Relaxed structures: HfTa2C3

Films of HfTa2C3 with (010) faces were cut to different thicknesses. Each has the bulk's composition, and bare surfaces. The in-plane lattice was held at the bulk's, and all atoms relaxed.

HfTa2C3 (Immm), relaxed in PBEsol (VASP):
{"group": "Immm", "cell": {"a": 3.177, "b": 4.487, "c": 9.526}, "sites": [["C", "2d", 0, 0.5, 0], ["C", "4j", 0, 0.5, 0.3302], ["Hf", "2a", 0, 0, 0], ["Ta", "4i", 0, 0, 0.3348]]}

The (010) surface of HfTa2C3 (Immm), 4.5 Å film, relaxed in PBEsol (VASP):
12
Lattice="9.5262 0 0 0 3.1767 0 0 0 15.2431" pbc="T T F"
C 0 0 6.513
C 3.115 0 6.462
C 6.411 0 6.462
Hf 4.763 1.588 6.467
Ta 1.536 1.588 6.658
Ta 7.991 1.588 6.658
Ta 3.228 0 8.585
Ta 6.299 0 8.585
C 4.763 1.588 8.731
Hf 0 0 8.776
C 1.648 1.588 8.781
C 7.878 1.588 8.781

The (010) surface of HfTa2C3 (Immm), 6.7 Å film, relaxed in PBEsol (VASP):
18
Lattice="9.5262 0 0 0 3.1767 0 0 0 17.4862" pbc="T T F"
C 0 0 6.44
C 3.12 0 6.464
C 6.406 0 6.464
Hf 4.763 1.588 6.547
Ta 1.572 1.588 6.662
Ta 7.955 1.588 6.662
Hf 0 0 8.743
Ta 3.223 0 8.743
Ta 6.303 0 8.743
C 1.618 1.588 8.743
C 4.763 1.588 8.743
C 7.908 1.588 8.743
Ta 1.572 1.588 10.824
Ta 7.955 1.588 10.824
Hf 4.763 1.588 10.94
C 0 0 11.047
C 3.12 0 11.022
C 6.406 0 11.022

The (010) surface of HfTa2C3 (Immm), 9.0 Å film, relaxed in PBEsol (VASP):
24
Lattice="9.5262 0 0 0 3.1767 0 0 0 19.7293" pbc="T T F"
C 0 0 6.466
C 3.116 0 6.476
C 6.41 0 6.476
Hf 4.763 1.588 6.516
Ta 1.564 1.588 6.663
Ta 7.962 1.588 6.663
C 1.612 1.588 8.719
C 4.763 1.588 8.664
C 7.914 1.588 8.719
Hf 0 0 8.811
Ta 3.21 0 8.782
Ta 6.317 0 8.782
Ta 1.554 1.588 10.947
Hf 4.763 1.588 10.918
Ta 7.973 1.588 10.947
C 3.151 0 11.01
C 6.375 0 11.01
C 0 0 11.065
Ta 3.199 0 13.066
Ta 6.327 0 13.066
Hf 0 0 13.213
C 1.647 1.588 13.253
C 4.763 1.588 13.264
C 7.879 1.588 13.253
